Relaxed structures: Pd2Au

Films of Pd2Au with (001) faces were cut to different thicknesses. Each has the bulk's composition, and bare surfaces. The in-plane lattice was held at the bulk's, and all atoms relaxed.

Pd2Au (Cmcm), relaxed in PBEsol (VASP):
{"group": "Cmcm", "cell": {"a": 3.932, "b": 11.868, "c": 3.94}, "sites": [["Au", "4c", 0, 0.0851, 0.75], ["Pd", "4c", 0, 0.2502, 0.25], ["Pd", "4c", 0, 0.4156, 0.75]]}

The (001) surface of Pd2Au (Cmcm), 4.0 Å film, relaxed in PBEsol (VASP):
6
Lattice="6.2513 0.0109 0 -1.2435 3.7308 0 0 0 14.9753" pbc="T T F"
Au 0.941 0.314 6.444
Pd 4.688 1.562 6.577
Pd 2.225 2.814 6.567
Pd 2.783 0.927 8.409
Pd 0.32 2.179 8.398
Au 4.067 3.428 8.531

The (001) surface of Pd2Au (Cmcm), 5.9 Å film, relaxed in PBEsol (VASP):
9
Lattice="6.2513 0.0109 0 -1.2435 3.7308 0 0 0 16.9506" pbc="T T F"
Au 0.952 0.317 6.454
Pd 4.687 1.562 6.548
Pd 2.189 2.802 6.588
Pd 2.8 0.933 8.475
Pd 0.315 2.178 8.475
Au 4.079 3.432 8.475
Pd 4.687 1.562 10.402
Pd 2.189 2.802 10.363
Au 0.952 0.317 10.497

The (001) surface of Pd2Au (Cmcm), 7.9 Å film, relaxed in PBEsol (VASP):
12
Lattice="6.2513 0.0109 0 -1.2435 3.7308 0 0 0 18.9259" pbc="T T F"
Au 0.963 0.321 6.463
Pd 4.701 1.567 6.55
Pd 2.192 2.803 6.59
Pd 2.816 0.939 8.493
Pd 0.323 2.18 8.467
Au 4.067 3.428 8.476
Pd 2.192 2.803 10.433
Au 0.941 0.314 10.45
Pd 4.685 1.562 10.459
Pd 2.816 0.939 12.336
Pd 0.307 2.175 12.376
Au 4.045 3.421 12.463

The (001) surface of Pd2Au (Cmcm), 9.9 Å film, relaxed in PBEsol (VASP):
15
Lattice="6.2513 0.0109 0 -1.2435 3.7308 0 0 0 20.9012" pbc="T T F"
Au 0.957 0.319 6.469
Pd 4.695 1.565 6.554
Pd 2.183 2.8 6.583
Pd 2.815 0.938 8.494
Pd 0.319 2.179 8.477
Au 4.058 3.425 8.48
Au 0.952 0.317 10.451
Pd 4.681 1.56 10.451
Pd 2.187 2.801 10.451
Pd 2.815 0.938 12.407
Pd 0.319 2.179 12.425
Au 4.058 3.425 12.421
Pd 4.695 1.565 14.347
Pd 2.183 2.8 14.318
Au 0.957 0.319 14.432
